Relaxed structures: Pb2P2S7

A uniaxial stress strained Pb2P2S7 along [001]. Positive strain is tensile. The atoms and the rest of the lattice relaxed, so that the only stress is the imposed one.

Pb2P2S7 (C2), -1% uniaxial strain along [001], relaxed in PBEsol (VASP):
{"group": "C2", "cell": {"a": 11.823, "b": 6.158, "c": 7.525, "beta": 106.36}, "sites": [["P", "4c", 0.1114, 0.016, 0.7176], ["Pb", "4c", 0.1862, 0.931, 0.2396], ["S", "2b", 0, 0.2097, 0.5], ["S", "4c", 0.0375, 0.7391, 0.7666], ["S", "4c", 0.1381, 0.2404, 0.9224], ["S", "4c", 0.2337, 0.4624, 0.3467]]}

Pb2P2S7 (C2), -0.5% uniaxial strain along [001], relaxed in PBEsol (VASP):
{"group": "C2", "cell": {"a": 11.794, "b": 6.14, "c": 7.563, "beta": 106.51}, "sites": [["P", "4c", 0.1104, 0.0154, 0.7172], ["Pb", "4c", 0.1883, 0.9341, 0.2414], ["S", "2b", 0, 0.2115, 0.5], ["S", "4c", 0.0348, 0.7385, 0.7637], ["S", "4c", 0.1374, 0.2392, 0.9221], ["S", "4c", 0.2343, 0.4609, 0.346]]}

Pb2P2S7 (C2), +0.5% uniaxial strain along [001], relaxed in PBEsol (VASP):
{"group": "C2", "cell": {"a": 11.75, "b": 6.114, "c": 7.639, "beta": 106.87}, "sites": [["P", "4c", 0.109, 0.0145, 0.7165], ["Pb", "4c", 0.1913, 0.9387, 0.2439], ["S", "2b", 0, 0.214, 0.5], ["S", "4c", 0.031, 0.738, 0.7596], ["S", "4c", 0.1369, 0.237, 0.9213], ["S", "4c", 0.2352, 0.4586, 0.3454]]}

Pb2P2S7 (C2), +1% uniaxial strain along [001], relaxed in PBEsol (VASP):
{"group": "C2", "cell": {"a": 11.73, "b": 6.102, "c": 7.677, "beta": 107.06}, "sites": [["P", "4c", 0.1084, 0.0141, 0.7161], ["Pb", "4c", 0.1925, 0.9407, 0.2449], ["S", "2b", 0, 0.2152, 0.5], ["S", "4c", 0.0293, 0.7378, 0.7576], ["S", "4c", 0.1367, 0.236, 0.9209], ["S", "4c", 0.2356, 0.4576, 0.3452]]}

Pb2P2S7 (C2), +1% uniaxial strain along [001], other dimensions held, relaxed in PBEsol (VASP):
{"group": "C2", "cell": {"a": 11.78, "b": 6.126, "c": 7.677, "beta": 106.84}, "sites": [["P", "4c", 0.1083, 0.0149, 0.7157], ["Pb", "4c", 0.1917, 0.9381, 0.2445], ["S", "2b", 0, 0.2145, 0.5], ["S", "4c", 0.0299, 0.7392, 0.758], ["S", "4c", 0.1369, 0.2359, 0.9204], ["S", "4c", 0.2363, 0.4586, 0.3462]]}
